Relaxed structures: Mg4ZnO5

Biaxial strain was applied to Mg4ZnO5 in the (10-10) plane. Positive strain is tensile. Indices refer to the conventional cell of the ordered crystal (R-3m). On the cubic axes of the simpler crystal in which Mg and Zn aren't told apart, (10-10) is of the type {211}. The atoms and the rest of the lattice relaxed, so that the only stress is the imposed one.

Mg4ZnO5 (R-3m), -3% biaxial strain in the (10-10) plane, relaxed in PBE:
{"group": "C2/m", "cell": {"a": 5.321, "b": 2.93, "c": 12.092, "beta": 99.04}, "sites": [["Mg", "4i", 0.0995, 0, 0.299], ["Mg", "4i", 0.2, 0.5, 0.0996], ["O", "2a", 0, 0, 0], ["O", "4i", 0.0999, 0.5, 0.8008], ["O", "4i", 0.1987, 0, 0.6039], ["Zn", "2d", 0, 0.5, 0.5]]}

Mg4ZnO5 (R-3m), -1.5% biaxial strain in the (10-10) plane, relaxed in PBE:
{"group": "C2/m", "cell": {"a": 5.276, "b": 2.976, "c": 12.265, "beta": 98.61}, "sites": [["Mg", "4i", 0.0999, 0, 0.2989], ["Mg", "4i", 0.2001, 0.5, 0.0996], ["O", "2a", 0, 0, 0], ["O", "4i", 0.0999, 0.5, 0.8008], ["O", "4i", 0.1994, 0, 0.6039], ["Zn", "2d", 0, 0.5, 0.5]]}

Mg4ZnO5 (R-3m), +1.5% biaxial strain in the (10-10) plane, relaxed in PBE:
{"group": "C2/m", "cell": {"a": 5.191, "b": 3.066, "c": 12.6, "beta": 97.37}, "sites": [["Mg", "4i", 0.0981, 0, 0.2989], ["Mg", "4i", 0.1993, 0.5, 0.0996], ["O", "2a", 0, 0, 0], ["O", "4i", 0.1015, 0.5, 0.8009], ["O", "4i", 0.2049, 0, 0.6039], ["Zn", "2d", 0, 0.5, 0.5]]}

Mg4ZnO5 (R-3m), +3% biaxial strain in the (10-10) plane, relaxed in PBE:
{"group": "C2/m", "cell": {"a": 5.153, "b": 3.112, "c": 12.759, "beta": 96.44}, "sites": [["Mg", "4i", 0.0945, 0, 0.2987], ["Mg", "4i", 0.198, 0.5, 0.0995], ["O", "2a", 0, 0, 0], ["O", "4i", 0.1041, 0.5, 0.801], ["O", "4i", 0.2117, 0, 0.6041], ["Zn", "2d", 0, 0.5, 0.5]]}

Mg4ZnO5 (R-3m), +3% biaxial strain in the (10-10) plane, other dimensions held, relaxed in PBE:
{"group": "C2/m", "cell": {"a": 5.232, "b": 3.112, "c": 12.8, "beta": 97.83}, "sites": [["Mg", "4i", 0.0997, 0, 0.2991], ["Mg", "4i", 0.1998, 0.5, 0.0997], ["O", "2a", 0, 0, 0], ["O", "4i", 0.1005, 0.5, 0.8007], ["O", "4i", 0.2031, 0, 0.6036], ["Zn", "2d", 0, 0.5, 0.5]]}
